Crystal record: Pd8Si2S (C2/m)

The starting structure is a calculated one from the Alexandria database (agm003527224).

How was it computed?
r2SCAN: meta-GGA DFT (our DFT code), gave the structure
HSE06: hybrid DFT (our DFT code), at the r2SCAN geometry
PBEsol: plane-wave DFT (our DFT code), relaxed for itself

Computing times, on virtual CPUs of a shared AMD EPYC server
Method | k-points | One run
r2SCAN (our DFT code) | 8×6×8 | 2.7 min on 1 CPU
r2SCAN (VASP) | 8×6×8 | not given
PBEsol (our DFT code) | 8×6×8 | 1.8 min on 1 CPU
TM (VASP) | 8×6×8 | not given
r2SCAN (our DFT code, second run) | 8×6×8 | 81 s on 1 CPU
HSE06 (our DFT code) | 8×6×8 | 3.2 min on 12 CPUs
PBEsol+DMFT (w2dynamics) | 10×6×10 | not given
One run is the wall time to compute the 11-atom cell from scratch, at fixed geometry with those k-points, plus any analysis of its bands, orbitals and charges, which differs between methods. DMFT's k-points and times are for primitive cells, which can have fewer atoms, and one run covers its bands and all the iterations of its loop.

The formation energy's elemental references include the S8 molecule. HSE06 tends to make a metal's bands too wide and its moments too large, so a GGA is often nearer to measurement. The density of states is a broadened average over interpolated bands, and can be 20% or more from the value at the Fermi level itself.

What does the calculation predict?
Property | Method and value
Formation energy (eV/atom) | r2SCAN gives −0.492, PBEsol gives −0.522
Volume per atom (Å³) | r2SCAN gives 14.61, PBEsol gives 14.21
Bulk modulus (GPa) | PBEsol gives 179
Density of states within 0.4 eV of E_F (states/eV per atom) | r2SCAN gives 0.39, HSE06 gives 0.31, PBEsol gives 0.40
Shear modulus (GPa) | PBEsol gives 37

It has no band gap in r2SCAN. It has none in HSE06 either. The machine-learned potential MACE-MPA-0 disagrees on the bulk modulus, giving 132 GPa. Dynamical mean-field theory (PBEsol+DMFT in w2dynamics; U = 5.1 eV and J = 0.7 eV on Pd d; a static U of 3 eV on S p) describes the paramagnet at 600 K. Such results depend on U and J, and some true Mott insulators stay metals. The paramagnet is a Fermi liquid. It has a mass enhancement of 1.0 and no large unscreened d moment.

What is known of its stability?
At 0 K, PBEsol finds no imaginary vibration at the zone centre, though the machine-learned potential MACE-MPA-0 finds it unstable, with imaginary vibration in a supercell of 44 atoms (down to 28i cm⁻¹).

Where are the atoms?
The crystal is monoclinic (C2/m). Its primitive cell in fractional coordinates:
a, b, c = 3.947, 5.821, 7.597 Å; α, β, γ = 106.9°, 105.06°, 90°
Si 0.3186 0.3019 0.6371
Si 0.6814 0.6981 0.3629
S 0 0 0
Pd 0.0922 0.4623 0.1845
Pd 0.9078 0.5377 0.8155
Pd 0.1717 0.9695 0.3434
Pd 0.8283 0.0305 0.6566
Pd 0.2932 0.6797 0.5865
Pd 0.7068 0.3203 0.4135
Pd 0.4668 0.221 0.9335
Pd 0.5332 0.779 0.0665